Monoclinic V4CrMo4 from first principles

This crystal was built from V4Mo5 (C2/m) by replacing 20% of the Mo by Cr in an ordered pattern.

Method
r2SCAN: meta-GGA DFT (VASP), gave the structure
PBEsol: plane-wave DFT (VASP), relaxed for itself
SevenNet-l3i5: machine-learned potential, relaxed for itself
vdW-DF2: plane-wave DFT (VASP), relaxed for itself

Computing times, on virtual CPUs of a shared Intel Xeon server
Method | k-points | One run
r2SCAN (VASP) | 8×8×5 | 5.1 min on 8 CPUs
PBEsol (VASP) | 8×8×5 | 1.9 min on 6 CPUs
vdW-DF2 (VASP) | 8×8×5 | 2.8 min on 12 CPUs
SevenNet-l3i5 | n/a | under 1 s on 1 CPU
One run is the wall time to compute the 9-atom cell from scratch, at fixed geometry with those k-points, plus any analysis of its bands, orbitals and charges, which differs between methods.

The properties listed below are for a state with no moment on Cr. vdW-DF2 is the second nonlocal van der Waals functional, made for molecules. The density of states is a broadened average over interpolated bands, and can be 20% or more from the value at the Fermi level itself. A review of the runs doubts the formation energy from r2SCAN (VASP), as the reference from which the result counts may be unsound.

Properties
Property | r2SCAN | PBEsol | SevenNet-l3i5 | vdW-DF2
Formation energy (eV/atom) | −0.074 | −0.102 | −0.091 | −0.088
Volume per atom (Å³) | 14.08 | 13.78 | 14.21 | 15.05
Bulk modulus (GPa) | n/a | n/a | 226 | n/a
Density of states within 0.4 eV of E_F (states/eV per atom) | 0.71 | 0.72 | n/a | 0.85

It has no band gap in r2SCAN, and the states at the Fermi level are mainly V d and Mo d.

Stability
At 0 K, SevenNet-l3i5 finds no imaginary vibration in a supercell of 72 atoms. Its r2SCAN energy of mixing from V4Mo5 and V4Cr5 in the C2/m structure is +23 meV/atom.

Structure
The crystal is monoclinic (C2/m). Its primitive cell in fractional coordinates:
a, b, c = 5.074, 5.074, 7.928 Å; α, β, γ = 121.83°, 121.83°, 49.74°
V 0.327 0.327 0.3319
V 0.673 0.673 0.6681
V 0.444 0.444 0.782
V 0.556 0.556 0.218
Cr 0 0 0
Mo 0.1096 0.1096 0.4425
Mo 0.8904 0.8904 0.5575
Mo 0.2223 0.2223 0.8914
Mo 0.7777 0.7777 0.1086